Relaxed structures: HfZr2Se6

In a sheet of HfZr2Se6, one Se atom in 24 was replaced by P, S or As. All runs used one cell of 36 atoms, in which the atoms and the in-plane lattice relaxed.

A sheet of HfZr2Se6, relaxed in PBEsol:
36
Lattice="12.9191 0 0 -6.4595 11.1883 0 0 0 16.1889" pbc="T T F"
Se -1.069 1.878 6.518
Se 5.39 1.878 6.518
Se 2.138 3.729 6.518
Se 8.598 3.729 6.518
Se -1.069 5.581 6.518
Se 5.391 5.581 6.518
Se -4.299 7.472 6.518
Se 2.161 7.472 6.518
Se -1.092 9.324 6.518
Se 5.368 9.324 6.518
Se -4.299 11.175 6.518
Se 2.161 11.175 6.518
Zr 0 0 8.094
Zr 6.46 0 8.094
Zr 3.23 1.865 8.094
Zr 9.689 1.865 8.094
Hf 0 3.729 8.094
Hf 6.46 3.729 8.094
Zr -3.23 5.594 8.094
Zr 3.23 5.594 8.094
Zr 0 7.459 8.094
Zr 6.46 7.459 8.094
Hf -3.23 9.324 8.094
Hf 3.23 9.324 8.094
Se 1.069 1.878 9.671
Se 7.529 1.878 9.671
Se -2.138 3.729 9.671
Se 4.321 3.729 9.671
Se 1.069 5.581 9.671
Se 7.529 5.581 9.671
Se -2.161 7.472 9.671
Se 4.299 7.472 9.671
Se -5.368 9.324 9.671
Se 1.092 9.324 9.671
Se -2.161 11.175 9.671
Se 4.299 11.175 9.671

P substituting for Se in a sheet of HfZr2Se6, 1 in 24, relaxed in PBEsol:
36
Lattice="12.8442 0 0 -6.4221 11.1266 0 0 0 16.1889" pbc="T T F"
Se 8.583 0.008 6.512
Se -1.057 1.847 6.498
Se 5.356 1.87 6.505
Se 2.105 3.709 6.505
Se 8.53 3.709 6.507
Se 5.356 5.548 6.505
Se -1.057 5.571 6.498
Se -4.262 7.409 6.512
Se 2.149 7.437 6.503
Se -1.082 9.277 6.504
Se 5.34 9.268 6.504
Se -4.273 11.108 6.503
Zr -0.002 0.001 8.094
Zr 6.44 0.015 8.089
Zr 3.193 1.858 8.088
Hf -0.063 3.709 8.124
Hf 6.425 3.709 8.098
Zr 3.193 5.559 8.088
Zr -0.002 7.416 8.094
Zr 6.44 7.403 8.089
Hf -3.207 9.253 8.088
Hf 3.215 9.291 8.088
Zr 9.669 1.918 8.154
Zr -3.175 5.5 8.154
P -2.122 3.709 9.573
Se 1.059 1.859 9.687
Se 7.468 1.874 9.697
Se 4.283 3.709 9.677
Se 7.468 5.544 9.697
Se 1.059 5.559 9.687
Se -2.134 7.442 9.694
Se 4.272 7.43 9.669
Se -5.331 9.264 9.678
Se 1.091 9.28 9.678
Se -2.15 11.114 9.669
Se 4.288 11.103 9.694

S substituting for Se in a sheet of HfZr2Se6, 1 in 24, relaxed in PBEsol:
36
Lattice="12.902 0 0 -6.451 11.1737 0 0 0 16.1889" pbc="T T F"
Se -1.061 1.862 6.504
Se 5.381 1.875 6.527
Se 2.132 3.725 6.521
Se 8.572 3.725 6.508
Se -1.061 5.588 6.504
Se 5.381 5.574 6.527
Se -4.289 7.455 6.522
Se 2.16 7.465 6.526
Se -1.088 9.315 6.526
Se 5.363 9.308 6.526
Se -4.291 11.158 6.526
Se 2.162 11.167 6.522
Zr -0.001 0.001 8.099
Zr 6.452 0.002 8.104
Zr 3.221 1.865 8.104
Zr 9.686 1.88 8.1
Hf -0.025 3.725 8.094
Hf 6.452 3.725 8.101
Zr -3.216 5.569 8.1
Zr 3.221 5.584 8.104
Zr -0.001 7.448 8.099
Zr 6.452 7.448 8.104
Hf -3.227 9.307 8.103
Hf 3.224 9.316 8.103
S -2.13 3.725 9.474
Se 10.742 0 9.678
Se 1.056 1.885 9.676
Se 7.533 1.88 9.679
Se 4.315 3.725 9.682
Se 1.056 5.564 9.676
Se 7.533 5.569 9.679
Se -2.16 7.449 9.678
Se 4.293 7.463 9.679
Se -5.36 9.311 9.681
Se 1.091 9.312 9.681
Se -2.158 11.16 9.679

As substituting for Se in a sheet of HfZr2Se6, 1 in 24, relaxed in PBEsol:
36
Lattice="12.8521 0 0 -6.426 11.1337 0 0 0 16.1889" pbc="T T F"
Se 8.585 0.004 6.509
Se -1.059 1.851 6.499
Se 5.36 1.871 6.503
Se 2.111 3.711 6.502
Se 8.538 3.711 6.507
Se -1.059 5.571 6.499
Se 5.36 5.552 6.503
Se -4.267 7.418 6.509
Se 2.151 7.441 6.501
Se -1.083 9.283 6.502
Se 5.343 9.273 6.502
Se -4.275 11.115 6.501
Zr -0.001 0.001 8.091
Zr 6.44 0.013 8.087
Zr 3.199 1.858 8.086
Zr 9.665 1.9 8.137
Hf -0.041 3.711 8.106
Hf 6.43 3.711 8.096
Zr -3.187 5.522 8.137
Zr 3.199 5.565 8.086
Zr -0.001 7.421 8.091
Zr 6.44 7.409 8.087
Hf -3.209 9.262 8.086
Hf 3.217 9.294 8.086
Se 1.06 1.86 9.682
Se 7.472 1.874 9.693
As -2.126 3.711 9.708
Se 4.287 3.711 9.673
Se 7.472 5.549 9.693
Se 1.06 5.562 9.682
Se -2.136 7.447 9.688
Se 4.275 7.435 9.669
Se -5.335 9.272 9.674
Se 1.091 9.284 9.674
Se -2.151 11.121 9.669
Se 4.29 11.109 9.688
